Relaxed structures: NbMn

The outermost plane of Mn on both faces of a (010) film of NbMn was replaced by Ti, Cr or Fe. The film has 10 atoms in its cell. They relaxed, at the in-plane lattice that an earlier step gave it.

A (010) film of NbMn, about 11 Å thick ({110} on the underlying cubic axes), spin-polarized, relaxed in PBEsol (GPAW):
10
Lattice="4.067 0 0 0 3.1046 0 0 0 21.9113" pbc="T T F"
Nb 0 1.552 6.387
Mn 2.033 0 6.738
Nb 0 0 8.732
Mn 2.033 1.552 8.681
Mn 2.033 0 10.956
Nb 0 1.552 10.956
Nb 0 0 13.18
Mn 2.033 1.552 13.23
Mn 2.033 0 15.173
Nb 0 1.552 15.524

A (010) film of NbMn, about 11 Å thick ({110} on the underlying cubic axes), with Ti for the outermost Mn, relaxed in PBEsol (GPAW):
10
Lattice="4.067 0 0 0 3.1046 0 0 0 22.1359" pbc="T T F"
Nb 0 1.552 6.508
Ti 2.033 0 6.662
Nb 0 0 8.847
Mn 2.033 1.552 8.862
Mn 2.033 0 11.068
Nb 0 1.552 11.068
Nb 0 0 13.289
Mn 2.033 1.552 13.274
Ti 2.033 0 15.474
Nb 0 1.552 15.628

A (010) film of NbMn, about 11 Å thick ({110} on the underlying cubic axes), with Cr for the outermost Mn, spin-polarized, relaxed in PBEsol (GPAW):
10
Lattice="4.067 0 0 0 3.1046 0 0 0 22.1359" pbc="T T F"
Nb 0 1.552 6.52
Cr 2.033 0 6.875
Mn 2.033 1.552 8.773
Nb 0 0 8.855
Mn 2.033 0 11.068
Nb 0 1.552 11.068
Nb 0 0 13.281
Mn 2.033 1.552 13.362
Cr 2.033 0 15.261
Nb 0 1.552 15.616

A (010) film of NbMn, about 11 Å thick ({110} on the underlying cubic axes), with Fe for the outermost Mn, spin-polarized, relaxed in PBEsol (GPAW):
10
Lattice="4.067 0 0 0 3.1046 0 0 0 22.1359" pbc="T T F"
Nb 0 1.552 6.506
Fe 2.033 0 6.897
Nb 0 0 8.842
Mn 2.033 1.552 8.815
Mn 2.033 0 11.068
Nb 0 1.552 11.068
Nb 0 0 13.294
Mn 2.033 1.552 13.321
Fe 2.033 0 15.239
Nb 0 1.552 15.63
